Computed properties of Na2InGaS4 (I-42m)

This crystal was modelled from Ag2InGaTe4 (I-42m) by replacing Ag by Na, then replacing Te by S.

We optimised the atoms and lattice with plane-wave HSE06 in our DFT code, keeping the symmetry. For comparison we relaxed it with r2SCAN (our DFT code), the machine-learned potential PET-MAD-S 1.6 and PBEsol (GPAW).

Computing times, on virtual CPUs of a shared AMD EPYC server
Method | k-points | One run
HSE06 (our DFT code) | 6×6×6 | 1.8 min on 4 CPUs
PBEsol (GPAW) | 6×6×6 | not given
r2SCAN (our DFT code) | 6×6×6 | 60 s on 1 CPU
TPSSh (VASP) | 3×3×3 | not given
PET-MAD-S 1.6 | n/a | under 1 s on 1 CPU
One run is the wall time to compute the 8-atom cell from scratch, at fixed geometry with those k-points, plus any analysis of its bands, orbitals and charges, which differs between methods. Semilocal runs correct the energies, forces and stresses of TPSSh (VASP) for a coarse k-mesh, and a single run's time leaves them out.

The formation energy's elemental references include the S8 molecule.

The crystal is tetragonal, I-42m (No. 121), with a = 5.491 Å, c = 13.219 Å. Its sites are Ga 2b (0, 0, 1/2); Na 4d (0, 1/2, 1/4); In 2a (0, 0, 0); S 8i (0.265, 0.265, 0.1055). Na has 4 S at 2.73 Å; In has 4 S at 2.49 Å; Ga has 4 S at 2.30 Å.

At 0 K, HSE06 finds no imaginary vibration at the zone centre.

Band gap (eV): HSE06 gives 2.59, r2SCAN gives 1.95, PBEsol gives 1.42
Formation energy (eV/atom): HSE06 gives −1.006, r2SCAN gives −1.078, PET-MAD-S 1.6 gives −1.090, PBEsol gives −0.882
Volume per atom (Å³): HSE06 gives 24.91, r2SCAN gives 24.79, PET-MAD-S 1.6 gives 24.78, PBEsol gives 24.69
Bulk modulus (GPa): PET-MAD-S 1.6 gives 43, PBEsol gives 42
Harmonic-mean electron mass (m_e): r2SCAN gives 0.254, PBEsol gives 0.229
Harmonic-mean hole mass (m_e): r2SCAN gives 1.41, PBEsol gives 1.37
Shear modulus (GPa): PET-MAD-S 1.6 gives 10, PBEsol gives 8

In HSE06 the gap is indirect.